Relaxed structures: CoFe

Films of CoFe with (110) faces were cut to different thicknesses. Each has the bulk's composition, and bare surfaces. The in-plane lattice was held at the bulk's, and all atoms relaxed.

The (110) surface of CoFe (Pm-3m), 11.9 Å film, spin-polarized, relaxed in PBEsol (GPAW):
12
Lattice="2.81 0 0 0 3.9739 0 0 0 22.8972" pbc="T T F"
Fe 0 1.987 6.44
Co 1.405 0 6.589
Fe 0 0 8.457
Co 1.405 1.987 8.457
Co 1.405 0 10.459
Fe 0 1.987 10.451
Fe 0 0 12.446
Co 1.405 1.987 12.438
Co 1.405 0 14.44
Fe 0 1.987 14.44
Co 1.405 1.987 16.308
Fe 0 0 16.457
